Computed properties of LaGa6Al (P4/mmm)

The starting structure is a calculated one from the Alexandria database (agm002329326).

We optimised the atoms and lattice with plane-wave r2SCAN, keeping the symmetry. For comparison we relaxed it with the hybrid HSE06 and PBEsol.

Computing times, on virtual CPUs of a shared AMD EPYC server
Method | k-points | One run
r2SCAN | 8×8×5 | 43 s on 1 CPU
PBEsol | 8×8×5 | 67 s on 1 CPU
r2SCAN+SOC | 8×8×5 | 50 s on 2 CPUs
HISS | 7×7×4 | 54 s on 4 CPUs
HSE06 | 7×7×4 | 52 s on 4 CPUs
One run is the wall time to compute the 8-atom cell from scratch, at fixed geometry with those k-points, plus any analysis of its bands, orbitals and charges, which differs between methods.

The resistivity is only the part that phonons cause in a perfect, ordered crystal, by the Boltzmann equation with harmonic phonons and no thermal expansion. In tests, half of 74 compounds measured 1.1 to 2 times r2SCAN's value, or 1.2 to 2.1 times PBEsol's, in part from their defects. A quarter measured more, carbides often several times as much, and a few about a third less than was computed. The mean over directions is the inverse of the mean conductivity, and is near a polycrystal's value. HSE06 tends to make a metal's bands too wide and its moments too large, so a GGA is often nearer to measurement.

The crystal is tetragonal (P4/mmm). Its primitive cell in POSCAR format:
LaGa6Al
1.0
4.6687 0 0
0 4.6687 0
0 0 7.3308
Al Ga La
1 6 1
Direct
0 0 0.5
0.5 0.5 0.1663
0.5 0.5 0.8337
0 0.5 0.3233
0 0.5 0.6767
0.5 0 0.3233
0.5 0 0.6767
0 0 0

Formation energy (eV/atom): r2SCAN gives −0.349, HSE06 gives −0.337, PBEsol gives −0.327
Volume per atom (Å³): r2SCAN gives 19.97, HSE06 gives 20.28, PBEsol gives 19.61
Resistivity from phonons at 300 K (mean over directions), in μΩ cm: r2SCAN gives 18.8, PBEsol gives 20.0
Bulk modulus (GPa): PBEsol gives 71

It has no band gap in r2SCAN. It has none in HISS or HSE06 either.

At 0 K, r2SCAN finds no imaginary vibration in a supercell of 144 atoms, though the machine-learned potential PET-MAD-S 1.6 finds it unstable, with imaginary vibration in a supercell of 64 atoms (down to 42i cm⁻¹).